Computed properties of Na8TeSeO10 (P1)

Na8TeSeO10 was derived from Na4TeO5 (P-1) by replacing 50% of the Te by Se in an ordered pattern.

How was it computed?
The geometry is from PBE (VASP, 520 eV cutoff). Single-point runs followed with the hybrid HSE06@PBE (GPAW). Values from the machine-learned potential MACE-MPA-0 follow a separate relaxation.

Computing times, on virtual CPUs of a shared server
Method | k-points | One run
PBE (VASP) | 4×4×3 | not given
rSCAN (GPAW) | 4×4×3 | 32 min on 8 CPUs
HSE06@PBE (GPAW) | 2×2×2 | 3.4 min on 4 CPUs
MACE-MPA-0 | n/a | 1.2 s on 1 CPU
One run is the wall time to compute the 20-atom cell from scratch, at fixed geometry with those k-points, plus any analysis of its bands, orbitals and charges, which differs between methods.

Spin-orbit coupling is left out of the properties listed below, though the crystal holds Te.

Where are the atoms?
The crystal is triclinic (P1). Its primitive cell in fractional coordinates:
a, b, c = 5.733, 5.765, 8.542 Å; α, β, γ = 108.7°, 101.72°, 102.37°
O 0.6254 0.6487 0.8444
O 0.3962 0.3716 0.1552
O 0.6987 0.8281 0.6101
O 0.3115 0.1761 0.4047
O 0.8037 0.0151 0.2428
O 0.174 0.981 0.7661
O 0.8814 0.1549 0.9614
O 0.1159 0.8476 0.0405
O 0.0546 0.5222 0.3144
O 0.9454 0.5072 0.6944
Na 0.1951 0.4154 0.9016
Na 0.4113 0.7971 0.2923
Na 0.7024 0.3917 0.401
Na 0.2991 0.5983 0.6003
Na 0.7886 0.5845 0.0959
Na 0.0041 0.9523 0.4848
Na 0.4972 0 0.9979
Na 0.6019 0.2121 0.7003
Se 0.8925 0.8037 0.7919
Te 0.1009 0.1925 0.1999

What does the calculation predict?
Method | Band gap (eV) | Formation energy (eV/atom) | Volume per atom (Å³) | Bulk modulus (GPa)
PBE | 1.47 | −1.426 | 12.48 | n/a
HSE06@PBE | 3.13 | n/a | n/a | n/a
MACE-MPA-0 | n/a | −1.545 | 12.67 | 52

In PBE the gap is indirect; the valence edge is mainly O p.

What is known of its stability?
At 0 K, MACE-MPA-0 finds no imaginary vibration in a supercell of 80 atoms.